Crystal record: MgMnTe2 (R3m)

This crystal was derived from CdMnTe2 (R3m) by replacing Cd by Mg.

How was it computed?
PBE: plane-wave DFT (VASP), gave the structure
PET-OMat-S: machine-learned potential, relaxed for itself

Computing times, on virtual CPUs of a shared server
Method | k-points | One run
PBE (VASP) | 10×10×10 | 5.1 min on 2 CPUs
PET-OMat-S | n/a | under 1 s on 1 CPU
One run is the wall time to compute the 4-atom cell from scratch, at fixed geometry with those k-points, plus any analysis of its bands, orbitals and charges, which differs between methods.

Spin-orbit coupling is left out of the properties listed below, though the crystal holds Te. The formation energy's elemental references include antiferromagnetic fcc Mn. In PBE, the conduction edge lies off the points of symmetry and was only roughly located, which at times puts the electron mass 10% or more off. Bulk MgMnTe2 was computed with parallel spins. At its relaxed geometry under PBE, the lower of two antiparallel starts ends about 80 meV per magnetic atom lower, so the moment, gap and stability given are not the ground state's.

Where are the atoms?
The crystal is trigonal (R3m). Its primitive cell in POSCAR format:
MgMnTe2
1.0
-4.5597 0 0
2.2798 -3.9488 0
2.2798 1.3163 7.3847
Mn Mg Te
1 1 2
Direct
0.999 0.4995 0.4985
0.0002 0.0001 0.0003
0.255 0.1275 0.3825
0.2458 0.6229 0.8687

Mg has 4 Te at 2.81 to 2.82 Å; Mn has 4 Te at 2.73 to 2.77 Å.

What does the calculation predict?
Property | PBE | PET-OMat-S
Band gap (eV) | 0.59 | n/a
Formation energy (eV/atom) | −0.480 | −0.493
Spin moment per atom (μB) | 1.25 | n/a
Volume per atom (Å³) | 33.24 | 33.33
Bulk modulus (GPa) | n/a | 37
Harmonic-mean electron mass (m_e) | 3.206 | n/a

In PBE the valence edge is mainly Te p and Mn d; the conduction edge is mainly Mn d. Local-orbital PBEsol in the program SIESTA disagrees on the formation energy, giving −0.321 eV/atom.

What is known of its stability?
At 0 K, PET-OMat-S finds no imaginary vibration in a supercell of 32 atoms.